Relaxed structures: Sc3In2N5

In Sc3In2N5, one In atom in 6 was replaced by Si or Sn. All runs used one cell of 30 atoms, in which the atoms and the lattice relaxed.

Sc3In2N5 (R-3m), relaxed in PBEsol (VASP):
{"group": "R-3m", "cell": {"a": 3.234, "c": 38.909}, "sites": [["In", "6c", 0, 0, 0.4002], ["N", "3b", 0, 0, 0.5], ["N", "6c", 0, 0, 0.102], ["N", "6c", 0, 0, 0.3016], ["Sc", "3a", 0, 0, 0], ["Sc", "6c", 0, 0, 0.1997]]}

Si substituting for In in Sc3In2N5 (R-3m), 1 in 6, spin-polarized, relaxed in PBEsol (VASP):
30
Lattice="-4.7997 -2.7711 0 4.7996 -2.7709 0 1.5998 0.9236 12.8625" pbc="T T T"
Sc 0 -5.52 0.036
Sc -1.581 -2.782 0.036
Sc 1.582 -2.781 0.037
N 1.431 -4.521 1.37
N 0 -2.042 1.37
N 3.365 -1.752 1.368
Si 0.002 -3.694 2.609
In -1.599 -0.923 2.591
In 1.6 -0.923 2.591
N -1.405 -2.883 3.748
N 1.406 -2.883 3.749
N 4.8 -2.546 3.748
Sc 1.582 -4.608 5.144
Sc 0 -1.867 5.144
Sc 3.217 -1.837 5.144
N 0 -3.695 6.399
N -1.6 -0.924 6.364
N 1.6 -0.924 6.364
Sc -1.6 -2.771 7.672
Sc 1.6 -2.771 7.674
Sc 0 -0.001 7.672
N -3.199 -1.85 8.949
N -0.002 -1.845 8.949
N 3.2 -1.847 8.949
In -0.003 -3.696 10.281
In -1.598 -0.925 10.284
In 1.6 -0.921 10.284
N -1.6 -2.771 11.719
N 1.599 -2.771 11.679
N 0 0 11.719

Sn substituting for In in Sc3In2N5 (R-3m), 1 in 6, relaxed in PBEsol (VASP):
30
Lattice="-4.8392 -2.7939 0.0004 4.8386 -2.7929 -0.0002 1.6123 0.9308 13.0107" pbc="T T T"
N 1.566 -4.628 1.276
N 0 -1.916 1.276
N 3.272 -1.835 1.276
Sn 0 -3.724 2.619
In -1.613 -0.931 2.62
In 1.613 -0.931 2.62
N -1.563 -2.823 3.915
N 1.564 -2.822 3.915
N 4.839 -2.735 3.915
Sc -3.227 -1.863 5.258
Sc -0.001 -1.863 5.257
Sc 3.226 -1.862 5.257
N -0.001 -3.725 6.499
N 3.224 -3.724 6.489
N 1.613 -0.932 6.489
Sc -1.611 -2.794 7.78
Sc 1.61 -2.795 7.779
Sc 4.839 -2.791 7.779
N -3.227 -1.865 9.056
N -0.003 -1.861 9.056
N 3.225 -1.862 9.055
In -0.001 -3.725 10.377
In 3.224 -3.724 10.378
In 1.612 -0.932 10.378
N -1.614 -2.794 11.807
N 1.612 -2.794 11.793
N -0.001 0 11.806
Sc -3.227 -1.864 12.985
Sc -0.002 -1.863 12.985
Sc 3.226 -1.862 12.985
